Relaxed structures: Be2Zn2STe3

One point defect at a time was put into Be2Zn2STe3: Te-on-Be antisite; Te vacancy (next to 4 Zn). The perfect cell has 32 atoms. Its lattice was held, and the atoms relaxed.

A neutral Te-on-Be antisite in Be2Zn2STe3 (P-4m2), 32-atom cell, relaxed in r2SCAN (VASP):
32
Lattice="0 8.0588 0 -8.0588 0 0 4.0294 -4.0294 11.4442" pbc="T T T"
Te -6.044 2.062 0.051
Te -6.044 5.997 0.051
Zn -3.955 2.106 1.55
Zn -0.074 2.106 1.55
Zn -3.955 5.953 1.55
Zn -0.074 5.953 1.55
Te -3.594 0 3.003
Te -0.435 0 3.003
Te -4.016 4.029 3.261
Te -0.014 4.029 3.261
Be -6.044 4.029 4.631
Be -2.015 4.029 4.645
Be -2.015 0 4.795
Te -6.044 0 5.039
S -2.015 2.055 5.739
S -2.015 6.003 5.739
S 2.015 2.442 5.905
S 2.015 5.616 5.905
Be -3.986 -2.11 6.827
Be -0.043 -2.11 6.827
Be -3.986 2.11 6.827
Be -0.043 2.11 6.827
Te -4.004 0 8.084
Te -0.026 0 8.084
Te -3.957 4.029 8.304
Te -0.073 4.029 8.304
Zn 2.015 0 9.631
Zn -2.015 0 9.774
Zn 2.015 4.029 9.806
Zn -2.015 4.029 9.98
Te 2.015 -1.941 11.301
Te 2.015 1.941 11.301

A neutral Te-on-Be antisite in Be2Zn2STe3 (P-4m2), 32-atom cell, relaxed in PBEsol (VASP):
32
Lattice="0 8.0019 0 -8.0019 0 0 4.0009 -4.0009 11.3429" pbc="T T T"
Te -6.001 2.054 0.053
Te -6.001 5.948 0.053
Zn -3.926 2.088 1.542
Zn -0.075 2.088 1.542
Zn -3.926 5.914 1.542
Zn -0.075 5.914 1.542
Te -3.585 0 2.999
Te -0.416 0 2.999
Te -3.982 4.001 3.243
Te -0.019 4.001 3.243
Be -6.001 4.001 4.568
Be -2 4.001 4.624
Be -2 0 4.775
Te -6.001 0 5.027
S -2 2.043 5.687
S -2 5.959 5.687
S 2 2.44 5.864
S 2 5.562 5.864
Be -3.962 -2.096 6.747
Be -0.039 -2.096 6.747
Be -3.962 2.096 6.747
Be -0.039 2.096 6.747
Te -3.973 0 7.991
Te -0.028 0 7.991
Te -3.923 4.001 8.222
Te -0.078 4.001 8.222
Zn 2 0 9.533
Zn -2 0 9.682
Zn 2 4.001 9.708
Zn -2 4.001 9.897
Te 2 -1.928 11.199
Te 2 1.928 11.199

A neutral Te vacancy (next to 4 Zn) in Be2Zn2STe3 (P-4m2), 32-atom cell, relaxed in r2SCAN (VASP) (doubtful: the cells may differ in a second way, such as a distortion that only some of them made, so their differences needn't come from the stated change):
31
Lattice="0 8.0588 0 -8.0588 0 0 4.0294 -4.0294 11.4442" pbc="T T T"
Te -6.057 5.997 0.12
Te -2.028 2.055 0.187
Zn -7.444 2.236 1.3
Zn -4.67 2.236 1.3
Zn -3.937 6.158 1.668
Zn -0.119 6.158 1.668
Te -4.128 0.228 3.124
Te 0.072 0.228 3.124
Te -4.069 4.076 3.223
Te 0.014 4.076 3.223
Be -2.028 0.737 4.217
Be -6.057 4.728 4.361
Be -6.057 0.001 4.736
Be -2.028 3.999 4.74
S -2.028 5.844 5.74
S 2.002 -1.892 5.777
S -2.028 2.066 5.765
S 2.002 1.701 5.921
Be -3.871 -2.072 6.832
Be -0.185 -2.072 6.832
Be -4.166 1.841 6.918
Be 0.11 1.841 6.918
Te -4.136 3.954 8.198
Te 0.081 3.954 8.198
Te -3.891 -0.173 8.398
Te -0.164 -0.173 8.398
Zn -2.028 3.485 9.522
Zn 2.002 -0.164 9.797
Zn 2.002 4.113 9.976
Zn -2.028 -0.476 10.447
Te 2.002 1.965 11.387

A neutral Te vacancy (next to 4 Zn) in Be2Zn2STe3 (P-4m2), 32-atom cell, relaxed in PBEsol (VASP) (doubtful: this method may have relaxed the cell to another structure than the given one):
31
Lattice="0 8.0019 0 -8.0019 0 0 4.0009 -4.0009 11.3429" pbc="T T T"
Te -6.014 5.923 0.09
Te -2.013 2.065 0.168
Zn -7.438 2.177 1.303
Zn -4.591 2.177 1.303
Zn -3.957 6.085 1.679
Zn -0.07 6.085 1.679
Te -4.078 0.19 3.13
Te 0.051 0.19 3.13
Te -4.056 4.003 3.216
Te 0.03 4.003 3.216
Be -2.013 0.182 4.493
Be -6.014 0.033 4.625
Be -2.013 3.969 4.59
Be -6.014 4.174 4.634
S -2.013 -1.958 5.579
S 1.988 -1.927 5.702
S -2.013 2.009 5.706
S 1.988 1.911 5.767
Be -3.955 -1.945 6.709
Be -0.072 -1.945 6.709
Be -4.02 1.922 6.805
Be -0.007 1.922 6.805
Te -4.075 4.02 8.087
Te 0.048 4.02 8.087
Te -3.878 -0.086 8.29
Te -0.149 -0.086 8.29
Zn -2.013 3.551 9.48
Zn 1.988 -0.081 9.717
Zn 1.988 4.108 9.844
Zn -2.013 -0.508 10.335
Te 1.988 1.996 11.319
